BiAsTe2 (P3m1)

This crystal was derived from BiAsSe2 (P3m1; itself made from BiSe by substitution) by replacing Se by Te.

The geometry is from PBE+D3(BJ) (our DFT code, 420 eV cutoff) under symmetry constraints.

Computing times, on virtual CPUs of a shared Intel Xeon (Granite Rapids) server
Method | k-points | One run
PBE+D3(BJ) (our DFT code) | 9×9×2 | 2.9 min on 2 CPUs
r2SCAN+rVV10 (VASP) | 9×9×2 | not given
HSE06 (VASP) | 5×5×1 | not given
One run is the wall time to compute the 12-atom cell from scratch, at fixed geometry with those k-points, plus any analysis of its bands, orbitals and charges, which differs between methods.

Property | PBE+D3(BJ)
Formation energy (eV/atom) | −0.082
Volume per atom (Å³) | 29.59

It has no band gap in PBE+D3(BJ).

data_BiAsTe2
_symmetry_space_group_name_H-M 'P3m1'
_symmetry_Int_Tables_number 156
_cell_length_a 4.215
_cell_length_b 4.215
_cell_length_c 23.077
_cell_angle_alpha 90
_cell_angle_beta 90
_cell_angle_gamma 120
loop_
_atom_site_label
_atom_site_fract_x
_atom_site_fract_y
_atom_site_fract_z
As1 0 0 0.4623
As2 0.3333 0.6667 0.8831
As3 0.3333 0.6667 0.1203
Te1 0.3333 0.6667 0.635
Te2 0.3333 0.6667 0.3673
Te3 0 0 0.1952
Te4 0.6667 0.3333 0.8052
Te5 0 0 0.9474
Te6 0.6667 0.3333 0.0549
Bi1 0.6667 0.3333 0.5253
Bi2 0 0 0.716
Bi3 0.6667 0.3333 0.288